Computed properties of PtAgRhAl (Pmmm)

PtAgRhAl was derived from PtAgCuAl (Pmmm; itself made from Pt2CuAl by substitution) by replacing Cu by Rh. Relaxed with r2SCAN (GPAW) in place of r2SCAN (VASP), this cell has proportions that differ by 2%, so its geometry is uncertain.

Structure relaxed by r2SCAN in the program VASP. Relaxed separately: PBEsol (Quantum ESPRESSO), the machine-learned potential PET-OMat-S and AM05 (VASP).

Computing times, on virtual CPUs of a shared Intel Xeon server
Method | k-points | One run
r2SCAN (VASP) | 11×10×9 | not given
r2SCAN (GPAW) | 11×10×9 | 2.7 min on 8 CPUs
PBEsol (Quantum ESPRESSO) | 11×10×9 | not given
AM05 (VASP) | 11×10×9 | not given
SCAN (VASP) | 11×10×9 | not given
PET-OMat-S | n/a | under 1 s on 1 CPU
One run is the wall time to compute the 4-atom cell from scratch, at fixed geometry with those k-points, plus any analysis of its bands, orbitals and charges, which differs between methods.

The Fermi velocity is from interpolated bands, which at times puts it 10 to 20% too low. The density of states is a broadened average over interpolated bands, and can be 20% or more from the value at the Fermi level itself.

Property | Method and value
Formation energy (eV/atom) | r2SCAN gives −0.415, PBEsol gives −0.402, PET-OMat-S gives −0.403, AM05 gives −0.400
Volume per atom (Å³) | r2SCAN gives 14.86, PBEsol gives 14.61, PET-OMat-S gives 15.17, AM05 gives 14.52
Bulk modulus (GPa) | PET-OMat-S gives 174
Density of states at E_F (states/eV per atom) | r2SCAN gives 0.70, PBEsol gives 0.78, AM05 gives 0.77
Mean Fermi velocity (10⁵ m/s) | r2SCAN gives 3.8, PBEsol gives 3.5, AM05 gives 3.5

It has no band gap in r2SCAN, and the states at the Fermi level are mainly Rh d and Pt d.

At 0 K, PET-OMat-S finds it unstable, with imaginary vibration in a supercell of 32 atoms (down to 34i cm⁻¹).

data_PtAgRhAl
_symmetry_space_group_name_H-M 'Pmmm'
_symmetry_Int_Tables_number 47
_cell_length_a 3.563
_cell_length_b 4.079
_cell_length_c 4.09
_cell_angle_alpha 90
_cell_angle_beta 90
_cell_angle_gamma 90
loop_
_atom_site_label
_atom_site_fract_x
_atom_site_fract_y
_atom_site_fract_z
Al1 0 0 0
Rh1 0.5 0.5 0
Ag1 0 0.5 0.5
Pt1 0.5 0 0.5